Relaxed structures: Cs3Rb2CuBiSb

Hydrostatic pressure was applied to Cs3Rb2CuBiSb. The atoms and the lattice relaxed at each pressure.

Cs3Rb2CuBiSb (R3m), relaxed in BEEF-vdW (VASP):
{"group": "R3m", "cell": {"a": 6.556, "c": 30.285}, "sites": [["Bi", "3a", 0, 0, 0.4141], ["Cs", "3a", 0, 0, 0.1393], ["Cs", "3a", 0, 0, 0.8604], ["Cs", "3a", 0, 0, 0.9989], ["Cu", "3a", 0, 0, 0.5026], ["Rb", "3a", 0, 0, 0.2821], ["Rb", "3a", 0, 0, 0.7154], ["Sb", "3a", 0, 0, 0.5872]]}

Cs3Rb2CuBiSb (R3m), at 2 GPa, relaxed in HSE06 (VASP):
{"group": "R3m", "cell": {"a": 6.177, "c": 28.497}, "sites": [["Bi", "3a", 0, 0, 0.4118], ["Cs", "3a", 0, 0, 0.1411], ["Cs", "3a", 0, 0, 0.8594], ["Cs", "3a", 0, 0, 0.9991], ["Cu", "3a", 0, 0, 0.5017], ["Rb", "3a", 0, 0, 0.2827], ["Rb", "3a", 0, 0, 0.7156], ["Sb", "3a", 0, 0, 0.5886]]}

Cs3Rb2CuBiSb (R3m), at 2 GPa, relaxed in PBEsol (VASP):
{"group": "R3m", "cell": {"a": 6.068, "c": 27.972}, "sites": [["Bi", "3a", 0, 0, 0.5888], ["Cs", "3a", 0, 0, 0.0009], ["Cs", "3a", 0, 0, 0.1413], ["Cs", "3a", 0, 0, 0.8581], ["Cu", "3a", 0, 0, 0.4983], ["Rb", "3a", 0, 0, 0.2839], ["Rb", "3a", 0, 0, 0.7178], ["Sb", "3a", 0, 0, 0.4108]]}

Cs3Rb2CuBiSb (R3m), at 2 GPa, relaxed in r2SCAN (VASP):
{"group": "R3m", "cell": {"a": 6.168, "c": 28.324}, "sites": [["Bi", "3a", 0, 0, 0.5882], ["Cs", "3a", 0, 0, 0.0009], ["Cs", "3a", 0, 0, 0.1422], ["Cs", "3a", 0, 0, 0.8571], ["Cu", "3a", 0, 0, 0.4984], ["Rb", "3a", 0, 0, 0.2844], ["Rb", "3a", 0, 0, 0.7172], ["Sb", "3a", 0, 0, 0.4116]]}

Cs3Rb2CuBiSb (R3m), at 2 GPa, relaxed in BEEF-vdW (VASP):
{"group": "R3m", "cell": {"a": 6.263, "c": 28.952}, "sites": [["Bi", "3a", 0, 0, 0.4117], ["Cs", "3a", 0, 0, 0.1405], ["Cs", "3a", 0, 0, 0.8598], ["Cs", "3a", 0, 0, 0.999], ["Cu", "3a", 0, 0, 0.5021], ["Rb", "3a", 0, 0, 0.2814], ["Rb", "3a", 0, 0, 0.7164], ["Sb", "3a", 0, 0, 0.5891]]}

Cs3Rb2CuBiSb (R3m), at 4 GPa, relaxed in HSE06 (VASP):
{"group": "R3m", "cell": {"a": 6.018, "c": 27.747}, "sites": [["Bi", "3a", 0, 0, 0.4105], ["Cs", "3a", 0, 0, 0.1417], ["Cs", "3a", 0, 0, 0.859], ["Cs", "3a", 0, 0, 0.9992], ["Cu", "3a", 0, 0, 0.5015], ["Rb", "3a", 0, 0, 0.2817], ["Rb", "3a", 0, 0, 0.7166], ["Sb", "3a", 0, 0, 0.5898]]}

Cs3Rb2CuBiSb (R3m), at 4 GPa, relaxed in PBEsol (VASP):
{"group": "R3m", "cell": {"a": 5.923, "c": 27.254}, "sites": [["Bi", "3a", 0, 0, 0.5902], ["Cs", "3a", 0, 0, 0.0009], ["Cs", "3a", 0, 0, 0.1414], ["Cs", "3a", 0, 0, 0.8579], ["Cu", "3a", 0, 0, 0.4984], ["Rb", "3a", 0, 0, 0.2826], ["Rb", "3a", 0, 0, 0.719], ["Sb", "3a", 0, 0, 0.4095]]}

Cs3Rb2CuBiSb (R3m), at 4 GPa, relaxed in r2SCAN (VASP):
{"group": "R3m", "cell": {"a": 6.02, "c": 27.616}, "sites": [["Bi", "3a", 0, 0, 0.4105], ["Cs", "3a", 0, 0, 0.1431], ["Cs", "3a", 0, 0, 0.8576], ["Cs", "3a", 0, 0, 0.9991], ["Cu", "3a", 0, 0, 0.5015], ["Rb", "3a", 0, 0, 0.2817], ["Rb", "3a", 0, 0, 0.7168], ["Sb", "3a", 0, 0, 0.5897]]}

Cs3Rb2CuBiSb (R3m), at 4 GPa, relaxed in BEEF-vdW (VASP):
{"group": "R3m", "cell": {"a": 6.083, "c": 28.085}, "sites": [["Bi", "3a", 0, 0, 0.4102], ["Cs", "3a", 0, 0, 0.1411], ["Cs", "3a", 0, 0, 0.8593], ["Cs", "3a", 0, 0, 0.999], ["Cu", "3a", 0, 0, 0.5019], ["Rb", "3a", 0, 0, 0.2806], ["Rb", "3a", 0, 0, 0.7175], ["Sb", "3a", 0, 0, 0.5904]]}

Cs3Rb2CuBiSb (R3m), at 6 GPa, relaxed in HSE06 (VASP):
{"group": "R3m", "cell": {"a": 5.903, "c": 27.158}, "sites": [["Bi", "3a", 0, 0, 0.4094], ["Cs", "3a", 0, 0, 0.1418], ["Cs", "3a", 0, 0, 0.8588], ["Cs", "3a", 0, 0, 0.9992], ["Cu", "3a", 0, 0, 0.5015], ["Rb", "3a", 0, 0, 0.2807], ["Rb", "3a", 0, 0, 0.7177], ["Sb", "3a", 0, 0, 0.5908]]}

Cs3Rb2CuBiSb (R3m), at 6 GPa, relaxed in PBEsol (VASP):
{"group": "R3m", "cell": {"a": 5.818, "c": 26.667}, "sites": [["Bi", "3a", 0, 0, 0.4086], ["Cs", "3a", 0, 0, 0.142], ["Cs", "3a", 0, 0, 0.8587], ["Cs", "3a", 0, 0, 0.9991], ["Cu", "3a", 0, 0, 0.5015], ["Rb", "3a", 0, 0, 0.2797], ["Rb", "3a", 0, 0, 0.7187], ["Sb", "3a", 0, 0, 0.5917]]}

Cs3Rb2CuBiSb (R3m), at 6 GPa, relaxed in r2SCAN (VASP):
{"group": "R3m", "cell": {"a": 5.91, "c": 27.048}, "sites": [["Bi", "3a", 0, 0, 0.5906], ["Cs", "3a", 0, 0, 0.0008], ["Cs", "3a", 0, 0, 0.1423], ["Cs", "3a", 0, 0, 0.8571], ["Cu", "3a", 0, 0, 0.4985], ["Rb", "3a", 0, 0, 0.2821], ["Rb", "3a", 0, 0, 0.7194], ["Sb", "3a", 0, 0, 0.4093]]}

Cs3Rb2CuBiSb (R3m), at 6 GPa, relaxed in BEEF-vdW (VASP):
{"group": "R3m", "cell": {"a": 5.956, "c": 27.421}, "sites": [["Bi", "3a", 0, 0, 0.5911], ["Cs", "3a", 0, 0, 0.001], ["Cs", "3a", 0, 0, 0.1408], ["Cs", "3a", 0, 0, 0.8587], ["Cu", "3a", 0, 0, 0.4982], ["Rb", "3a", 0, 0, 0.2814], ["Rb", "3a", 0, 0, 0.7204], ["Sb", "3a", 0, 0, 0.4085]]}
